Relaxed structures: TaO2F

Biaxial strain was applied to TaO2F in the (100) plane. Positive strain is tensile. The atoms and the rest of the lattice relaxed, so that the only stress is the imposed one.

TaO2F (P42/mmc), unstable to distortion according to a learned potential, relaxed in PBEsol (VASP):
{"group": "P4_2/mmc", "cell": {"a": 3.946, "c": 7.719}, "sites": [["F", "2c", 0, 0.5, 0], ["O", "2d", 0, 0.5, 0.5], ["O", "2e", 0, 0, 0.25], ["Ta", "2a", 0, 0, 0]]}

TaO2F (P42/mmc), unstable to distortion according to a learned potential, relaxed in LDA (SIESTA):
{"group": "P4_2/mmc", "cell": {"a": 3.9, "c": 7.642}, "sites": [["F", "2c", 0, 0.5, 0], ["O", "2d", 0, 0.5, 0.5], ["O", "2e", 0, 0, 0.25], ["Ta", "2a", 0, 0, 0]]}

TaO2F (P42/mmc), -0.8% biaxial strain in the (100) plane, relaxed in PBEsol (VASP):
{"group": "Pmmm", "cell": {"a": 3.915, "b": 3.95, "c": 7.658}, "sites": [["F", "1b", 0.5, 0, 0], ["F", "1g", 0, 0.5, 0.5], ["O", "1d", 0.5, 0, 0.5], ["O", "1e", 0, 0.5, 0], ["O", "2q", 0, 0, 0.25], ["Ta", "1a", 0, 0, 0], ["Ta", "1c", 0, 0, 0.5]]}

TaO2F (P42/mmc), -0.8% biaxial strain in the (100) plane, relaxed in LDA (SIESTA):
{"group": "Pmmm", "cell": {"a": 3.869, "b": 3.903, "c": 7.581}, "sites": [["F", "1b", 0.5, 0, 0], ["F", "1g", 0, 0.5, 0.5], ["O", "1d", 0.5, 0, 0.5], ["O", "1e", 0, 0.5, 0], ["O", "2q", 0, 0, 0.25], ["Ta", "1a", 0, 0, 0], ["Ta", "1c", 0, 0, 0.5]]}

TaO2F (P42/mmc), -1.6% biaxial strain in the (100) plane, relaxed in PBEsol (VASP):
{"group": "Pmmm", "cell": {"a": 3.883, "b": 3.954, "c": 7.596}, "sites": [["F", "1b", 0.5, 0, 0], ["F", "1g", 0, 0.5, 0.5], ["O", "1d", 0.5, 0, 0.5], ["O", "1e", 0, 0.5, 0], ["O", "2q", 0, 0, 0.2499], ["Ta", "1a", 0, 0, 0], ["Ta", "1c", 0, 0, 0.5]]}

TaO2F (P42/mmc), -1.6% biaxial strain in the (100) plane, relaxed in LDA (SIESTA):
{"group": "Pmmm", "cell": {"a": 3.837, "b": 3.907, "c": 7.52}, "sites": [["F", "1b", 0.5, 0, 0], ["F", "1g", 0, 0.5, 0.5], ["O", "1d", 0.5, 0, 0.5], ["O", "1e", 0, 0.5, 0], ["O", "2q", 0, 0, 0.2499], ["Ta", "1a", 0, 0, 0], ["Ta", "1c", 0, 0, 0.5]]}

TaO2F (P42/mmc), -2.4% biaxial strain in the (100) plane, relaxed in PBEsol (VASP):
{"group": "Pmmm", "cell": {"a": 3.851, "b": 3.958, "c": 7.534}, "sites": [["F", "1b", 0.5, 0, 0], ["F", "1g", 0, 0.5, 0.5], ["O", "1d", 0.5, 0, 0.5], ["O", "1e", 0, 0.5, 0], ["O", "2q", 0, 0, 0.2499], ["Ta", "1a", 0, 0, 0], ["Ta", "1c", 0, 0, 0.5]]}

TaO2F (P42/mmc), -2.4% biaxial strain in the (100) plane, relaxed in LDA (SIESTA):
{"group": "Pmmm", "cell": {"a": 3.806, "b": 3.911, "c": 7.459}, "sites": [["F", "1b", 0.5, 0, 0], ["F", "1g", 0, 0.5, 0.5], ["O", "1d", 0.5, 0, 0.5], ["O", "1e", 0, 0.5, 0], ["O", "2q", 0, 0, 0.2499], ["Ta", "1a", 0, 0, 0], ["Ta", "1c", 0, 0, 0.5]]}

TaO2F (P42/mmc), -2.4% biaxial strain in the (100) plane, other dimensions held, relaxed in PBEsol (VASP):
{"group": "Pmmm", "cell": {"a": 3.851, "b": 3.946, "c": 7.534}, "sites": [["F", "1b", 0.5, 0, 0], ["F", "1g", 0, 0.5, 0.5], ["O", "1d", 0.5, 0, 0.5], ["O", "1e", 0, 0.5, 0], ["O", "2q", 0, 0, 0.2499], ["Ta", "1a", 0, 0, 0], ["Ta", "1c", 0, 0, 0.5]]}

TaO2F (P42/mmc), -2.4% biaxial strain in the (100) plane, other dimensions held, relaxed in LDA (SIESTA):
{"group": "Pmmm", "cell": {"a": 3.806, "b": 3.9, "c": 7.459}, "sites": [["F", "1b", 0.5, 0, 0], ["F", "1g", 0, 0.5, 0.5], ["O", "1d", 0.5, 0, 0.5], ["O", "1e", 0, 0.5, 0], ["O", "2q", 0, 0, 0.2499], ["Ta", "1a", 0, 0, 0], ["Ta", "1c", 0, 0, 0.5]]}
